Computed properties of WNbVSi6 (P2)

This crystal was derived from TaNbVSi6 (P2; itself made from TaSi2 by substitution) by replacing Ta by W.

We optimised the atoms and lattice with plane-wave PBE in VASP, keeping the symmetry. For comparison we relaxed it with the machine-learned potential SevenNet-l3i5.

Computing times, on virtual CPUs of a shared server
Method | k-points | One run
PBE (VASP) | 8×5×8 | not given
r2SCAN (GPAW) | 8×5×8 | 3.8 min on 8 CPUs
SevenNet-l3i5 | n/a | under 1 s on 1 CPU
One run is the wall time to compute the 9-atom cell from scratch, at fixed geometry with those k-points, plus any analysis of its bands, orbitals and charges, which differs between methods.

The density of states is a broadened average over interpolated bands, and can be 20% or more from the value at the Fermi level itself. A review of the runs doubts the density of states, as the k-mesh, or the interpolation on it, may be too coarse.

The crystal is monoclinic (P2). Its primitive cell in POSCAR format:
WNbVSi6
1.0
4.6712 0 -0.0136
0 6.4871 0
-2.3475 0 4.0868
Si V Nb W
6 1 1 1
Direct
0.8406 0.0013 0.6832
0.6775 0.671 0.8421
0.1679 0.3278 0.8422
0.1594 0.0013 0.3168
0.3225 0.671 0.1579
0.8321 0.3278 0.1578
0.5 0.0006 0
0 0.6661 0.5
0.5 0.3331 0.5

Property | Method and value
Formation energy (eV/atom) | PBE gives −0.437, SevenNet-l3i5 gives −0.423
Volume per atom (Å³) | PBE gives 13.74, SevenNet-l3i5 gives 13.78
Bulk modulus (GPa) | SevenNet-l3i5 gives 184
Density of states at E_F (states/eV per atom) | PBE gives 0.38

It has no band gap in PBE, and the states at the Fermi level are mainly V d and Nb d.

At 0 K, SevenNet-l3i5 finds no imaginary vibration in a supercell of 72 atoms.